Relaxed structures: Sc2Au4ZnGa

Films of Sc2Au4ZnGa with (11-20) faces were cut to different thicknesses. Each has the bulk's composition, and bare surfaces. Indices refer to the conventional cell of the ordered crystal (R-3m). On the cubic axes of the simpler crystal in which Zn and Ga aren't told apart, (11-20) is of the type {110}. The in-plane lattice was held at the bulk's, and all atoms relaxed.

Sc2Au4ZnGa (R-3m), relaxed in PBEsol:
{"group": "R-3m", "cell": {"a": 4.595, "c": 22.508}, "sites": [["Au", "6c", 0, 0, 0.1233], ["Au", "6c", 0, 0, 0.3735], ["Ga", "3b", 0, 0, 0.5], ["Sc", "6c", 0, 0, 0.2495], ["Zn", "3a", 0, 0, 0]]}

The (11-20) surface of Sc2Au4ZnGa (R-3m), 4.6 Å film, relaxed in r2SCAN:
16
Lattice="8.0194 0.0003 0 -2.6732 7.5605 0 0 0 15.2974" pbc="T T F"
Au 6.413 1.146 6.181
Au -1.066 6.414 6.181
Zn -1.337 3.78 6.27
Au 3.908 2.94 6.438
Au 1.439 4.621 6.438
Ga 4.01 0 6.548
Sc 1.143 1.719 6.773
Sc 4.203 5.841 6.773
Sc 5.539 2.061 8.524
Sc -0.193 5.5 8.524
Ga 2.673 3.78 8.749
Au 2.775 0.841 8.859
Au 2.571 6.72 8.859
Zn 0 0 9.027
Au 0.27 2.634 9.116
Au 5.076 4.927 9.116

The (11-20) surface of Sc2Au4ZnGa (R-3m), 4.6 Å film, relaxed in PBEsol:
16
Lattice="7.9577 0 0 -2.653 7.5031 0 0 0 15.2974" pbc="T T F"
Au 6.514 1.032 6.373
Au 3.981 2.821 6.441
Au 1.323 4.682 6.441
Au -1.209 6.471 6.373
Ga 3.979 0 6.62
Zn -1.326 3.752 6.644
Sc 1.273 1.83 6.661
Sc 4.032 5.673 6.661
Sc 5.358 1.921 8.636
Sc -0.054 5.582 8.636
Zn 0 0 8.653
Ga 2.652 3.752 8.678
Au 2.65 0.93 8.856
Au 0.117 2.719 8.924
Au 5.187 4.784 8.924
Au 2.655 6.573 8.856

The (11-20) surface of Sc2Au4ZnGa (R-3m), 6.9 Å film, relaxed in r2SCAN:
24
Lattice="8.0194 0.0003 0 -2.6732 7.5605 0 0 0 17.5947" pbc="T T F"
Au 4.265 2.659 6.33
Au 1.081 4.902 6.33
Ga 4.01 0 6.477
Au 6.81 0.899 6.544
Sc 1.464 2.007 6.494
Sc 3.882 5.554 6.494
Au -1.464 6.662 6.544
Zn -1.337 3.78 6.618
Zn 0 0 8.797
Au 2.647 0.908 8.797
Sc 5.342 1.957 8.797
Au 0.095 2.741 8.797
Ga 2.673 3.78 8.797
Au 5.251 4.82 8.797
Sc 0.004 5.604 8.797
Au 2.699 6.653 8.797
Zn -1.337 3.78 10.977
Ga 4.01 0 11.118
Au 6.81 0.899 11.051
Sc 1.464 2.007 11.1
Sc 3.882 5.554 11.1
Au -1.464 6.662 11.051
Au 4.265 2.659 11.265
Au 1.081 4.902 11.265

The (11-20) surface of Sc2Au4ZnGa (R-3m), 6.9 Å film, relaxed in PBEsol:
24
Lattice="7.9577 0 0 -2.653 7.5031 0 0 0 17.5947" pbc="T T F"
Au 4.178 2.675 6.407
Au 1.127 4.828 6.407
Ga 3.979 0 6.504
Sc 1.42 1.965 6.492
Sc 3.885 5.538 6.492
Au 6.724 0.899 6.558
Au -1.419 6.605 6.558
Zn -1.326 3.752 6.652
Zn 0 0 8.797
Au 2.626 0.922 8.797
Sc 5.321 1.931 8.797
Au 0.108 2.72 8.797
Ga 2.652 3.752 8.797
Au 5.197 4.783 8.797
Sc -0.016 5.572 8.797
Au 2.679 6.581 8.797
Zn -1.326 3.752 10.943
Au 6.724 0.899 11.037
Au -1.419 6.605 11.037
Ga 3.979 0 11.091
Sc 1.42 1.965 11.103
Sc 3.885 5.538 11.103
Au 4.178 2.675 11.188
Au 1.127 4.828 11.188

The (11-20) surface of Sc2Au4ZnGa (R-3m), 9.2 Å film, relaxed in r2SCAN:
32
Lattice="8.0194 0.0003 0 -2.6732 7.5605 0 0 0 19.8921" pbc="T T F"
Au 4.405 2.554 6.066
Au 0.941 5.006 6.066
Ga 4.01 0 6.494
Au 6.876 0.837 6.548
Au -1.53 6.724 6.548
Sc 1.539 2.204 6.581
Zn -1.337 3.78 6.595
Sc 3.807 5.357 6.581
Sc 5.275 2.019 8.602
Sc 0.071 5.542 8.602
Au 2.63 0.848 8.833
Au 2.716 6.712 8.833
Zn 0 0 8.87
Au 0.053 2.696 8.899
Ga 2.673 3.78 8.877
Au 5.294 4.865 8.899
Ga 4.01 0 11.016
Au 6.63 1.085 10.993
Zn -1.337 3.78 11.022
Au -1.284 6.476 10.993
Au 4.052 2.932 11.059
Au 1.294 4.629 11.059
Sc 1.408 1.762 11.29
Sc 3.939 5.799 11.29
Zn 0 0 13.298
Sc 5.143 1.576 13.311
Au -0.193 2.943 13.344
Au 5.539 4.617 13.344
Sc 0.203 5.984 13.311
Ga 2.673 3.78 13.398
Au 2.277 1.226 13.826
Au 3.069 6.335 13.826

The (11-20) surface of Sc2Au4ZnGa (R-3m), 9.2 Å film, relaxed in PBEsol:
32
Lattice="7.9577 0 0 -2.653 7.5031 0 0 0 19.8921" pbc="T T F"
Au 4.339 2.557 6.147
Au 0.966 4.946 6.147
Ga 3.979 0 6.523
Au 6.808 0.831 6.591
Sc 1.504 2.138 6.563
Zn -1.326 3.752 6.636
Sc 3.801 5.366 6.563
Au -1.504 6.672 6.591
Sc 5.255 1.994 8.643
Sc 0.05 5.509 8.643
Au 2.619 0.854 8.837
Ga 2.652 3.752 8.838
Au 2.686 6.65 8.837
Zn 0 0 8.908
Au 0.07 2.677 8.881
Au 5.234 4.827 8.881
Au 6.561 1.075 11.011
Zn -1.326 3.752 10.984
Au -1.256 6.428 11.011
Ga 3.979 0 11.054
Au 4.013 2.898 11.055
Au 1.292 4.605 11.055
Sc 1.376 1.758 11.249
Sc 3.929 5.746 11.249
Zn 0 0 13.256
Sc 5.127 1.614 13.329
Au -0.177 2.921 13.301
Au 5.482 4.583 13.301
Sc 0.177 5.889 13.329
Ga 2.652 3.752 13.369
Au 2.293 1.194 13.745
Au 3.012 6.309 13.745

The (11-20) surface of Sc2Au4ZnGa (R-3m), 11.5 Å film, relaxed in r2SCAN:
40
Lattice="8.0194 0.0003 0 -2.6732 7.5605 0 0 0 22.1895" pbc="T T F"
Au 4.422 2.543 5.991
Au 0.924 5.018 5.991
Ga 4.01 0 6.437
Zn -1.337 3.78 6.486
Au 6.905 0.847 6.591
Sc 1.576 2.233 6.643
Sc 3.77 5.328 6.643
Au -1.559 6.714 6.591
Sc 5.19 2.014 8.556
Sc 0.156 5.547 8.556
Au 2.632 0.806 8.823
Au -0.111 2.745 8.842
Au 5.457 4.816 8.842
Au 2.714 6.754 8.823
Ga 2.673 3.78 8.922
Zn 0 0 8.968
Ga 4.01 0 11.095
Au 6.485 1.094 11.095
Sc 1.283 1.808 11.095
Au 4.008 2.845 11.095
Zn -1.337 3.78 11.095
Au 1.338 4.716 11.095
Sc 4.063 5.753 11.095
Au -1.139 6.466 11.095
Zn 0 0 13.221
Au -0.111 2.745 13.347
Ga 2.673 3.78 13.267
Au 5.457 4.816 13.347
Au 2.632 0.806 13.367
Au 2.714 6.754 13.367
Sc 5.19 2.014 13.634
Sc 0.156 5.547 13.634
Sc 1.576 2.233 15.546
Sc 3.77 5.328 15.546
Au 6.905 0.847 15.599
Au -1.559 6.714 15.599
Zn -1.337 3.78 15.704
Ga 4.01 0 15.752
Au 4.422 2.543 16.198
Au 0.924 5.018 16.198

The (11-20) surface of Sc2Au4ZnGa (R-3m), 11.5 Å film, relaxed in PBEsol:
40
Lattice="7.9577 0 0 -2.653 7.5031 0 0 0 22.1895" pbc="T T F"
Au 4.367 2.537 6.089
Au 0.938 4.966 6.089
Ga 3.979 0 6.477
Au 6.828 0.832 6.632
Sc 1.531 2.168 6.619
Zn -1.326 3.752 6.561
Sc 3.774 5.335 6.619
Au -1.524 6.671 6.632
Sc 5.19 1.979 8.621
Sc 0.115 5.524 8.621
Au 2.615 0.835 8.826
Au -0.066 2.729 8.848
Au 5.371 4.774 8.848
Au 2.689 6.668 8.826
Ga 2.652 3.752 8.882
Zn 0 0 8.98
Ga 3.979 0 11.095
Au 6.456 1.073 11.095
Sc 1.281 1.799 11.095
Au 3.97 2.834 11.095
Zn -1.326 3.752 11.095
Au 1.334 4.669 11.095
Sc 4.024 5.705 11.095
Au -1.151 6.43 11.095
Zn 0 0 13.21
Au -0.066 2.729 13.342
Ga 2.652 3.752 13.307
Au 5.371 4.774 13.342
Au 2.615 0.835 13.363
Au 2.689 6.668 13.363
Sc 5.19 1.979 13.569
Sc 0.115 5.524 13.569
Au 6.828 0.832 15.558
Sc 1.531 2.168 15.571
Zn -1.326 3.752 15.628
Sc 3.774 5.335 15.571
Au -1.524 6.671 15.558
Ga 3.979 0 15.713
Au 4.367 2.537 16.1
Au 0.938 4.966 16.1
